Relaxed structures: LiTaO3

One point defect at a time was put into LiTaO3: O vacancy; Ta vacancy. The perfect cell has 40 atoms. Its lattice was held, and the atoms relaxed.

A neutral O vacancy in LiTaO3 (R3c), 40-atom cell, relaxed in r2SCAN:
39
Lattice="-5.1366 4.6003 -2.9656 -5.1366 -4.6003 2.9656 0 4.6003 5.9312" pbc="T T T"
O -4.128 3.645 -1.653
O -3.55 1.337 -0.174
O -8.694 1.347 -0.149
O -7.096 3.72 -0.064
Li -5.141 2.986 -0.008
O -4.132 -0.964 1.326
O -6.179 5.985 1.289
Li -2.524 0.666 1.423
O -0.631 1.355 1.422
Ta -2.577 -2.292 1.488
Li -7.693 0.665 1.493
O -5.726 1.315 1.485
Ta -2.598 4.583 1.483
O -4.191 3.593 1.686
O -6.641 3.744 2.828
O -1.56 3.659 2.793
O -7.071 -0.943 2.909
O -3.219 5.946 2.913
Li -5.154 -1.59 2.955
Ta -5.2 2.308 3
Ta -0.014 2.303 2.964
Li -5.189 5.312 2.972
O -8.63 1.355 3.179
O -6.132 1.342 4.305
Ta -2.621 0.018 4.439
Li -7.719 3.025 4.447
Li -2.564 2.997 4.449
O -4.469 3.644 4.413
O -9.629 3.658 4.389
O -4.232 -0.934 4.63
O -6.047 5.985 4.708
Li -5.142 0.699 5.931
O -3.201 1.334 5.916
Ta -10.261 4.605 5.927
Ta -5.115 4.594 5.922
O -6.771 3.651 6.133
O -1.633 3.653 6.143
Ta -7.698 2.299 7.401
O -6.053 1.353 7.617

A neutral Ta vacancy in LiTaO3 (R3c), 40-atom cell, spin-polarized, relaxed in r2SCAN:
{"group": "R3", "cell": {"a": 10.273, "c": 13.801}, "sites": [["Li", "3a", 0, 0, 0.1656], ["Li", "3a", 0, 0, 0.7207], ["Li", "9b", 0.0124, 0.5037, 0.7139], ["Li", "9b", 0.0124, 0.499, 0.2203], ["O", "9b", 0.0039, 0.6876, 0.7595], ["O", "9b", 0.0109, 0.7981, 0.9375], ["O", "9b", 0.0221, 0.3493, 0.9366], ["O", "9b", 0.0291, 0.1753, 0.433], ["O", "9b", 0.1449, 0.6711, 0.9298], ["O", "9b", 0.1582, 0.4788, 0.4375], ["O", "9b", 0.1601, 0.1382, 0.5981], ["O", "9b", 0.1675, 0.0093, 0.1029], ["Ta", "3a", 0, 0, 0.4997], ["Ta", "9b", 0.1578, 0.3391, 0.832], ["Ta", "9b", 0.1646, 0.8305, 0.335]]}
